Relaxed structures: GaAlO3

Biaxial strain was applied to GaAlO3 in the (001) plane. Positive strain is tensile. Indices refer to the conventional cell of the ordered crystal (Cm). The atoms and the rest of the lattice relaxed, so that the only stress is the imposed one.

GaAlO3 (Cm), -1.5% biaxial strain in the (001) plane, relaxed in PBEsol (VASP):
{"group": "Cm", "cell": {"a": 11.857, "b": 2.939, "c": 5.792, "beta": 103.83}, "sites": [["Al", "2a", 0.0918, 0, 0.7974], ["Al", "2a", 0.3426, 0, 0.6824], ["Ga", "2a", 0.1581, 0.5, 0.3179], ["Ga", "2a", 0.4015, 0.5, 0.1955], ["O", "2a", 0.0061, 0.5, 0.7496], ["O", "2a", 0.168, 0, 0.1025], ["O", "2a", 0.1738, 0, 0.5723], ["O", "2a", 0.3297, 0.5, 0.4484], ["O", "2a", 0.3342, 0.5, 0.8786], ["O", "2a", 0.4941, 0, 0.2554]]}

GaAlO3 (Cm), -3% biaxial strain in the (001) plane, relaxed in PBEsol (VASP):
{"group": "Cm", "cell": {"a": 11.677, "b": 2.894, "c": 5.858, "beta": 103.9}, "sites": [["Al", "2a", 0.0965, 0, 0.8027], ["Al", "2a", 0.3435, 0, 0.6804], ["Ga", "2a", 0.1572, 0.5, 0.3205], ["Ga", "2a", 0.3957, 0.5, 0.1898], ["O", "2a", 0.0082, 0.5, 0.7556], ["O", "2a", 0.1722, 0, 0.569], ["O", "2a", 0.1734, 0, 0.106], ["O", "2a", 0.3299, 0.5, 0.875], ["O", "2a", 0.3316, 0.5, 0.4517], ["O", "2a", 0.4919, 0, 0.2493]]}

GaAlO3 (Cm), -4.5% biaxial strain in the (001) plane, relaxed in PBEsol (VASP):
{"group": "Cm", "cell": {"a": 11.497, "b": 2.849, "c": 5.949, "beta": 104.22}, "sites": [["Al", "2a", 0.1548, 0.5, 0.3216], ["Al", "2a", 0.3962, 0.5, 0.1907], ["Ga", "2a", 0.1127, 0, 0.8162], ["Ga", "2a", 0.3447, 0, 0.676], ["O", "2a", 0.0118, 0.5, 0.7625], ["O", "2a", 0.1656, 0, 0.5434], ["O", "2a", 0.1766, 0, 0.1304], ["O", "2a", 0.3189, 0.5, 0.8879], ["O", "2a", 0.3303, 0.5, 0.4362], ["O", "2a", 0.4883, 0, 0.2352]]}

GaAlO3 (Cm), -4.5% biaxial strain in the (001) plane, other dimensions held, relaxed in PBEsol (VASP):
{"group": "Cm", "cell": {"a": 11.496, "b": 2.849, "c": 5.724, "beta": 103.31}, "sites": [["Al", "2a", 0.1571, 0.5, 0.3202], ["Al", "2a", 0.4028, 0.5, 0.1948], ["Ga", "2a", 0.1053, 0, 0.8127], ["Ga", "2a", 0.3423, 0, 0.6794], ["O", "2a", 0.0074, 0.5, 0.7542], ["O", "2a", 0.1667, 0, 0.5457], ["O", "2a", 0.1755, 0, 0.1264], ["O", "2a", 0.3213, 0.5, 0.8933], ["O", "2a", 0.3291, 0.5, 0.4338], ["O", "2a", 0.4926, 0, 0.2396]]}
